Crystal record: MoW5Ru2C2N2 (C2)

This crystal was built from Mo3RuCN (Imm2; itself made from Mo2N by substitution) by replacing 83.3% of the Mo by W in an ordered pattern.

The geometry is from r2SCAN (500 eV cutoff) under symmetry constraints. Values from PBEsol and the machine-learned potential PET-OMat-S follow a separate relaxation.

Computing times, on virtual CPUs of a shared AMD EPYC server
Method | k-points | One run
r2SCAN | 7×7×6 | 3.3 min on 1 CPU
PBEsol | 7×7×6 | 2.2 min on 1 CPU
PET-OMat-S | n/a | under 1 s on 1 CPU
One run is the wall time to compute the 12-atom cell from scratch, at fixed geometry with those k-points, plus any analysis of its bands, orbitals and charges, which differs between methods.

The formation energy's elemental references include diamond-cubic C. The density of states is a broadened average over interpolated bands, and can be 20% or more from the value at the Fermi level itself.

{"space_group": "C2 (No. 5)", "abc_angstrom": [5.9, 8.356, 5.9], "angles": [90, 90.93, 90], "sites": [["C", "4c", 0.25, 0.7634, 0.2496], ["N", "2b", 0, 0.9808, 0.5], ["N", "2a", 0, 0.4794, 0], ["W", "4c", 0.2525, 0.0163, 0.2513], ["W", "2b", 0, 0.726, 0.5], ["Mo", "2a", 0, 0.2241, 0], ["W", "4c", 0.2468, 0.513, 0.2512], ["Ru", "2b", 0, 0.253, 0.5], ["Ru", "2a", 0, 0.7514, 0]]}

Property | Method and value
Formation energy (eV/atom) | r2SCAN gives 0.000, PBEsol gives −0.054, PET-OMat-S gives 0.029
Volume per atom (Å³) | r2SCAN gives 12.12, PBEsol gives 11.85, PET-OMat-S gives 12.40
Bulk modulus (GPa) | PBEsol gives 331, PET-OMat-S gives 303
Density of states within 0.4 eV of E_F (states/eV per atom) | r2SCAN gives 0.48, PBEsol gives 0.57
Shear modulus (GPa) | PBEsol gives 131, PET-OMat-S gives 129

It has no band gap in r2SCAN, and the states at the Fermi level are mainly W d and Ru d.

At 0 K, r2SCAN finds no imaginary vibration at the zone centre.